Relaxed structures: Hf3NbCN2

Films of Hf3NbCN2 were cut with (010) or (100) faces. Each has the bulk's composition, and bare surfaces. Indices refer to the conventional cell of the ordered crystal (Imm2). On the tetragonal axes of the simpler crystal in which Nb and Hf aren't told apart, (010) is of the type {100} and (100) is of the type {100}. The in-plane lattice was held at the bulk's, and all atoms relaxed.

The (010) surface of Hf3NbCN2 (Imm2), 11.3 Å film, relaxed in r2SCAN:
35
Lattice="9.1209 0 0 0 4.445 0 0 0 22.0086" pbc="T T F"
C 2.294 0 6.347
N 6.812 0 6.314
N 9.078 2.223 6.386
Hf 0.019 0 6.487
Hf 4.564 0 6.546
Hf 6.953 2.223 6.557
Nb 2.092 2.223 6.674
Hf 2.343 0 8.748
N 4.518 0 8.727
Nb 6.747 0 8.748
Hf 0.016 2.223 8.745
Hf 4.606 2.223 8.719
C 6.884 2.223 8.73
N 2.309 2.223 8.797
Hf 0.009 0 11.004
C 2.333 0 11.004
Hf 4.593 0 11.004
N 6.896 0 11.004
Nb 2.161 2.223 11.004
Hf 6.948 2.223 11.004
N 9.088 2.223 11.004
N 2.309 2.223 13.212
Hf 2.343 0 13.26
N 4.518 0 13.282
Nb 6.747 0 13.261
Hf 0.016 2.223 13.264
Hf 4.606 2.223 13.29
C 6.884 2.223 13.278
Nb 2.092 2.223 15.335
Hf 0.019 0 15.521
Hf 4.564 0 15.462
Hf 6.953 2.223 15.452
N 9.078 2.223 15.622
C 2.294 0 15.661
N 6.812 0 15.695

The (010) surface of Hf3NbCN2 (Imm2), 11.3 Å film, relaxed in PBEsol:
35
Lattice="9.0715 0 0 0 4.4373 0 0 0 22.0086" pbc="T T F"
C 2.28 0 6.391
N 6.778 0 6.373
N 9.039 2.219 6.445
Hf 0.009 0 6.549
Hf 4.542 0 6.589
Hf 6.919 2.219 6.598
Nb 2.076 2.219 6.718
Hf 4.576 2.219 8.744
Hf 2.342 0 8.769
N 4.506 0 8.751
Nb 6.697 0 8.783
Hf 0.016 2.219 8.771
N 2.287 2.219 8.812
C 6.842 2.219 8.751
Hf 0.013 0 11.004
C 2.314 0 11.004
Hf 4.565 0 11.004
N 6.854 0 11.004
Nb 2.142 2.219 11.004
Hf 6.922 2.219 11.004
N 9.049 2.219 11.004
Hf 2.342 0 13.24
Nb 6.697 0 13.225
Hf 0.016 2.219 13.237
N 2.287 2.219 13.196
N 4.506 0 13.257
Hf 4.576 2.219 13.265
C 6.842 2.219 13.257
Nb 2.076 2.219 15.291
Hf 4.542 0 15.42
Hf 6.919 2.219 15.411
Hf 0.009 0 15.46
C 2.28 0 15.617
N 6.778 0 15.636
N 9.039 2.219 15.564

The (100) surface of Hf3NbCN2 (Imm2), 11.1 Å film, relaxed in r2SCAN:
35
Lattice="9.1209 0 0 0 4.5588 0 0 0 21.8767" pbc="T T F"
C 6.787 0 6.285
N 2.278 0 6.39
N 9.088 2.279 6.401
Hf 0.013 0 6.528
Hf 4.534 0 6.562
Hf 6.97 2.279 6.551
Nb 2.107 2.279 6.684
Hf 2.346 0 8.743
N 4.534 0 8.69
Nb 6.78 0 8.749
Hf 0.001 2.279 8.718
C 2.3 2.279 8.744
Hf 4.605 2.279 8.714
N 6.886 2.279 8.695
Hf 0.036 0 10.938
N 2.338 0 10.938
Hf 4.583 0 10.938
C 6.889 0 10.938
Nb 2.167 2.279 10.938
Hf 6.945 2.279 10.938
N 9.078 2.279 10.938
Hf 2.346 0 13.134
Nb 6.78 0 13.128
C 2.3 2.279 13.133
N 4.534 0 13.187
Hf 0.001 2.279 13.158
Hf 4.605 2.279 13.162
N 6.886 2.279 13.182
Nb 2.107 2.279 15.193
Hf 0.013 0 15.349
Hf 4.534 0 15.315
Hf 6.97 2.279 15.326
N 2.278 0 15.486
N 9.088 2.279 15.476
C 6.787 0 15.591

The (100) surface of Hf3NbCN2 (Imm2), 11.1 Å film, relaxed in PBEsol:
35
Lattice="9.0715 0 0 0 4.5057 0 0 0 21.8767" pbc="T T F"
C 6.753 0 6.317
N 2.266 0 6.403
N 9.048 2.253 6.423
Hf 0.019 0 6.546
Hf 4.511 0 6.568
Hf 6.934 2.253 6.57
Nb 2.092 2.253 6.692
Hf 2.35 0 8.748
N 4.518 0 8.702
Hf 0 2.253 8.725
Hf 4.58 2.253 8.711
N 6.849 2.253 8.706
Nb 6.713 0 8.753
C 2.282 2.253 8.75
Hf 0.036 0 10.938
N 2.318 0 10.938
Hf 4.559 0 10.938
C 6.842 0 10.938
Nb 2.14 2.253 10.938
Hf 6.916 2.253 10.938
N 9.04 2.253 10.938
Hf 2.35 0 13.129
Nb 6.713 0 13.124
C 2.282 2.253 13.126
N 4.518 0 13.174
Hf 0 2.253 13.151
Hf 4.58 2.253 13.166
N 6.849 2.253 13.171
Nb 2.092 2.253 15.185
Hf 0.019 0 15.331
Hf 4.511 0 15.308
Hf 6.934 2.253 15.307
N 2.266 0 15.474
N 9.048 2.253 15.454
C 6.753 0 15.56
